Computed properties of Ti3Ir2Pd (P4/mmm)

The starting structure is a calculated one from the Alexandria database (agm003435839).

Method
We optimised the atoms and lattice with plane-wave r2SCAN in our DFT code, keeping the symmetry. For comparison we relaxed it with PBEsol (our DFT code).

Computing times, on virtual CPUs of a shared AMD EPYC server
Method | k-points | One run
r2SCAN (our DFT code) | 13×13×4 | 39 s on 1 CPU
PBEsol (our DFT code) | 13×13×4 | 36 s on 1 CPU
r2SCAN-L (VASP) | 13×13×4 | not given
r2SCAN (our DFT code, second run) | 13×13×4 | 24 s on 1 CPU
HSE06 (our DFT code) | 11×11×3 | 42 s on 4 CPUs
One run is the wall time to compute the 6-atom cell from scratch, at fixed geometry with those k-points, plus any analysis of its bands, orbitals and charges, which differs between methods.

The plasma energy is the unscreened one, from the bands' slopes on the Fermi surface, which was sampled on a fine grid of its own, and not on the k-mesh. It is not the plasmon's energy, which is shifted by transitions between bands. Among metals that have been measured, Drude fits to optical data mostly come within 10% of such values for simple and noble metals. They are up to about 40% lower for transition metals and their compounds, and lower still for strongly correlated ones. The mean over directions is a root mean square. Spin-orbit coupling can matter with Ir: in tests on metals with 5d elements, it lowered the plasma energy by 5% typically and 17% at most. The product ρλ of resistivity and mean free path follows from the Fermi surface alone, which was sampled on a fine grid of its own, and not on the k-mesh. It assumes one mean free path λ for all electrons, and gives neither ρ nor λ by itself. The smaller it is, the less resistivity a thin film's or wire's surfaces add. As a guide to real films it is rough: among metals that have been measured, fits to resistivity against thickness match it for some, and are larger for most, at times tenfold. The mean over directions is a harmonic one, and can be far from the value in any one direction: here the values in the basal plane and along c differ by a factor of up to 1.9. Spin-orbit coupling can matter with Ir: in tests on W and Pt, it raised ρλ by 10 to 25%.

Structure
{"space_group": "P4/mmm (No. 123)", "abc_angstrom": [2.899, 2.899, 10.766], "angles": [90, 90, 90], "sites": [["Ti", "1a", 0, 0, 0], ["Ti", "2g", 0, 0, 0.3228], ["Pd", "1d", 0.5, 0.5, 0.5], ["Ir", "2h", 0.5, 0.5, 0.1619]]}

Properties
Property | Method and value
Formation energy (eV/atom) | r2SCAN gives −0.814, PBEsol gives −0.761
Volume per atom (Å³) | r2SCAN gives 15.09, PBEsol gives 14.79
Drude plasma energy (mean over directions), in eV | r2SCAN gives 4.63, PBEsol gives 4.80
Resistivity times mean free path, ρλ (mean over directions), in 10⁻¹⁶ Ω m² | r2SCAN gives 8.87, PBEsol gives 8.30

It has no band gap in r2SCAN, and the states at the Fermi level are mainly Ti d. It has none in HSE06 either.

Stability
At 0 K, PBEsol finds an imaginary vibration in a supercell of 300 atoms, which may only come from too few k-points.